Relaxed structures: NbZn2Al

One point defect at a time was put into NbZn2Al: Al-on-Zn antisite; Nb vacancy; N interstitial. The perfect cell has 32 atoms. Its lattice was held, and the atoms relaxed.

NbZn2Al (P4/mmm), relaxed in r2SCAN (VASP):
{"group": "P4/mmm", "cell": {"a": 3.891, "c": 3.97}, "sites": [["Al", "1c", 0.5, 0.5, 0], ["Nb", "1a", 0, 0, 0], ["Zn", "2e", 0, 0.5, 0.5]]}

A neutral Al-on-Zn antisite in NbZn2Al (P4/mmm), 32-atom cell, relaxed in r2SCAN (VASP):
{"group": "Fmmm", "cell": {"a": 7.94, "b": 15.565, "c": 15.565}, "sites": [["Al", "4b", 0, 0, 0.5], ["Al", "16k", 0.25, 0.1251, 0.25], ["Al", "16o", 0.2468, 0.1264, 0], ["Nb", "16j", 0.25, 0.25, 0.1252], ["Nb", "16n", 0.2484, 0, 0.376], ["Zn", "4a", 0, 0, 0], ["Zn", "8c", 0, 0.25, 0.25], ["Zn", "8h", 0, 0.2494, 0.5], ["Zn", "8i", 0, 0, 0.2492], ["Zn", "16m", 0, 0.1251, 0.1251], ["Zn", "16m", 0, 0.1259, 0.3748]]}

A neutral Al-on-Zn antisite in NbZn2Al (P4/mmm), 32-atom cell, relaxed in PBEsol (Quantum ESPRESSO):
{"group": "Fmmm", "cell": {"a": 7.871, "b": 15.483, "c": 15.483}, "sites": [["Al", "4a", 0, 0, 0], ["Al", "16k", 0.25, 0.125, 0.25], ["Al", "16o", 0.2459, 0.1264, 0.5], ["Nb", "16j", 0.25, 0.25, 0.1252], ["Nb", "16n", 0.2486, 0, 0.124], ["Zn", "4b", 0, 0, 0.5], ["Zn", "8c", 0, 0.25, 0.25], ["Zn", "8h", 0, 0.2487, 0], ["Zn", "8i", 0, 0, 0.2509], ["Zn", "16m", 0, 0.1252, 0.3748], ["Zn", "16m", 0, 0.126, 0.1254]]}

A neutral Nb vacancy in NbZn2Al (P4/mmm), 32-atom cell, relaxed in r2SCAN (VASP):
{"group": "I4/mmm", "cell": {"a": 11.006, "c": 7.94}, "sites": [["Al", "8i", 0, 0.2425, 0], ["Al", "8j", 0, 0.2497, 0.5], ["Nb", "2b", 0, 0, 0.5], ["Nb", "4c", 0, 0.5, 0], ["Nb", "8h", 0.2476, 0.2476, 0], ["Zn", "16k", 0.1252, 0.3748, 0.25], ["Zn", "16m", 0.1228, 0.1228, 0.2466]]}

A neutral Nb vacancy in NbZn2Al (P4/mmm), 32-atom cell, relaxed in PBEsol (Quantum ESPRESSO):
{"group": "I4/mmm", "cell": {"a": 10.948, "c": 7.871}, "sites": [["Al", "8i", 0, 0.2421, 0], ["Al", "8j", 0, 0.2497, 0.5], ["Nb", "2b", 0, 0, 0.5], ["Nb", "4c", 0, 0.5, 0], ["Nb", "8h", 0.248, 0.248, 0], ["Zn", "16k", 0.1252, 0.3748, 0.25], ["Zn", "16m", 0.1227, 0.1227, 0.2461]]}

A neutral N interstitial in NbZn2Al (P4/mmm), 32-atom cell, relaxed in r2SCAN (VASP):
{"group": "Fmmm", "cell": {"a": 7.94, "b": 15.565, "c": 15.565}, "sites": [["Al", "8i", 0, 0, 0.1275], ["Al", "8i", 0, 0, 0.3748], ["Al", "16m", 0, 0.2479, 0.1266], ["N", "4b", 0, 0, 0.5], ["Nb", "8h", 0, 0.1254, 0], ["Nb", "8h", 0, 0.1326, 0.5], ["Nb", "16m", 0, 0.1241, 0.2515], ["Zn", "8d", 0.25, 0, 0.25], ["Zn", "8e", 0.25, 0.25, 0], ["Zn", "8f", 0.25, 0.25, 0.25], ["Zn", "8g", 0.2329, 0, 0], ["Zn", "32p", 0.249, 0.1255, 0.1261]]}

A neutral N interstitial in NbZn2Al (P4/mmm), 32-atom cell, relaxed in PBEsol (Quantum ESPRESSO):
{"group": "Fmmm", "cell": {"a": 7.871, "b": 15.483, "c": 15.483}, "sites": [["Al", "8i", 0, 0, 0.1264], ["Al", "8i", 0, 0, 0.3726], ["Al", "16m", 0, 0.248, 0.3734], ["N", "4a", 0, 0, 0], ["Nb", "8h", 0, 0.1254, 0.5], ["Nb", "8h", 0, 0.1318, 0], ["Nb", "16m", 0, 0.1241, 0.2486], ["Zn", "8d", 0.25, 0, 0.25], ["Zn", "8e", 0.25, 0.25, 0], ["Zn", "8f", 0.25, 0.25, 0.25], ["Zn", "8g", 0.2328, 0, 0.5], ["Zn", "32p", 0.2491, 0.1256, 0.374]]}
